Relaxed structures: Sr2NbN3

In Sr2NbN3, every Sr atom was replaced by Ca or Pb. Each began in the structure of Sr2NbN3, and the atoms and the lattice relaxed within its symmetry.

Sr2NbN3 (C2/c), relaxed in r2SCAN (VASP):
{"group": "C2/c", "cell": {"a": 6.021, "b": 11.254, "c": 12.575, "beta": 92.5}, "sites": [["N", "4e", 0, 0.001, 0.75], ["N", "4e", 0, 0.4128, 0.75], ["N", "8f", 0.1682, 0.338, 0.3744], ["N", "8f", 0.2106, 0.0928, 0.0405], ["Nb", "8f", 0.2334, 0.4988, 0.3367], ["Sr", "8f", 0.2305, 0.1156, 0.4228], ["Sr", "8f", 0.2413, 0.2018, 0.8575]]}

Ca2NbN3 (C2/c), relaxed in r2SCAN (VASP):
{"group": "C2/c", "cell": {"a": 5.911, "b": 10.647, "c": 12.033, "beta": 94.11}, "sites": [["Ca", "8f", 0.2163, 0.118, 0.422], ["Ca", "8f", 0.2348, 0.2037, 0.8633], ["N", "4e", 0, 0.0184, 0.75], ["N", "4e", 0, 0.3954, 0.75], ["N", "8f", 0.1397, 0.3352, 0.3842], ["N", "8f", 0.1918, 0.096, 0.0356], ["Nb", "8f", 0.2294, 0.4974, 0.3383]]}

Ca2NbN3 (C2/c), relaxed in PBEsol (Quantum ESPRESSO):
{"group": "C2/c", "cell": {"a": 5.865, "b": 10.545, "c": 11.955, "beta": 94.4}, "sites": [["Ca", "8f", 0.2156, 0.118, 0.9218], ["Ca", "8f", 0.2328, 0.2041, 0.3644], ["N", "4e", 0, 0.0209, 0.25], ["N", "4e", 0, 0.3928, 0.25], ["N", "8f", 0.135, 0.3348, 0.8864], ["N", "8f", 0.189, 0.0963, 0.5356], ["Nb", "8f", 0.2283, 0.4968, 0.838]]}

Pb2NbN3 (C2/c), relaxed in PBEsol (Quantum ESPRESSO):
{"group": "C2/c", "cell": {"a": 6.084, "b": 11.014, "c": 13.01, "beta": 90.12}, "sites": [["N", "4e", 0, 0.0042, 0.25], ["N", "4e", 0, 0.4552, 0.25], ["N", "8f", 0.173, 0.3418, 0.9002], ["N", "8f", 0.1967, 0.1115, 0.5508], ["Nb", "8f", 0.2427, 0.4977, 0.838], ["Pb", "8f", 0.2192, 0.1248, 0.9208], ["Pb", "8f", 0.2193, 0.3189, 0.6182]]}

Ca2NbN3 (C2/c), held on the lattice of Sr2NbN3, relaxed in r2SCAN (VASP):
{"group": "C2/c", "cell": {"a": 6.022, "b": 11.254, "c": 12.574, "beta": 92.49}, "sites": [["Ca", "8f", 0.2142, 0.1265, 0.9211], ["Ca", "8f", 0.2437, 0.3076, 0.6236], ["N", "4e", 0, 0.0206, 0.25], ["N", "4e", 0, 0.4224, 0.25], ["N", "8f", 0.1539, 0.3425, 0.8928], ["N", "8f", 0.1872, 0.1046, 0.5472], ["Nb", "8f", 0.2368, 0.497, 0.8397]]}

Ca2NbN3 (C2/c), held on the lattice of Sr2NbN3, relaxed in PBEsol (Quantum ESPRESSO):
{"group": "C2/c", "cell": {"a": 5.975, "b": 11.139, "c": 12.463, "beta": 92.68}, "sites": [["Ca", "8f", 0.2133, 0.1268, 0.921], ["Ca", "8f", 0.245, 0.307, 0.6235], ["N", "4e", 0, 0.0213, 0.25], ["N", "4e", 0, 0.4189, 0.25], ["N", "8f", 0.1502, 0.3422, 0.894], ["N", "8f", 0.1846, 0.1052, 0.5463], ["Nb", "8f", 0.2359, 0.4972, 0.8397]]}
